Crystal record: Sr2LaAg6 (P6/mmm)

The starting structure is a calculated one from the Alexandria database (agm005611363).

Method
Structure relaxed by r2SCAN in our DFT code. Also run on that structure: the hybrid HSE06 (our DFT code). Relaxed separately: PBEsol (our DFT code) and the machine-learned potential SevenNet-0.

Computing times, on virtual CPUs of a shared AMD EPYC server
Method | k-points | One run
r2SCAN (our DFT code) | 5×5×8 | 54 s on 1 CPU
r2SCAN (VASP) | 5×5×8 | not given
PBEsol (our DFT code) | 5×5×8 | 35 s on 1 CPU
HSE06 (our DFT code) | 5×5×8 | 38 s on 8 CPUs
HISS (our DFT code) | 5×5×8 | 53 s on 8 CPUs
SevenNet-0 | n/a | under 1 s on 1 CPU
One run is the wall time to compute the 9-atom cell from scratch, at fixed geometry with those k-points, plus any analysis of its bands, orbitals and charges, which differs between methods.

HSE06 tends to make a metal's bands too wide and its moments too large, so a GGA is often nearer to measurement. The density of states is a broadened average over interpolated bands, and can be 20% or more from the value at the Fermi level itself.

Structure
The crystal is hexagonal (P6/mmm). Its primitive cell in extended XYZ format, in Å:
9
Lattice="8.2681 0 0 -4.134 7.1604 0 0 0 3.9445" pbc="T T T"
Sr 0 4.774 0
Sr 4.134 2.387 0
Ag 2.746 0 1.972
Ag 5.522 0 1.972
Ag 1.373 2.378 1.972
Ag 2.761 4.782 1.972
Ag -1.373 2.378 1.972
Ag -2.761 4.782 1.972
La 0 0 0

Properties
Property | r2SCAN | HSE06 | PBEsol | SevenNet-0
Formation energy (eV/atom) | −0.271 | n/a | −0.242 | −0.303
Volume per atom (Å³) | 25.95 | n/a | 24.81 | 26.42
Bulk modulus (GPa) | n/a | n/a | 51 | 49
Density of states at E_F (states/eV per atom) | 0.51 | 0.44 | 0.52 | n/a
Shear modulus (GPa) | n/a | n/a | 18 | 18
Debye temperature from elasticity (K) | n/a | n/a | 184 | 184
Highest phonon at Γ (cm⁻¹) | n/a | n/a | 163 | 146

It has no band gap in r2SCAN. It has none in HSE06 or HISS either.

Stability
At 0 K, PBEsol finds no imaginary vibration at the zone centre.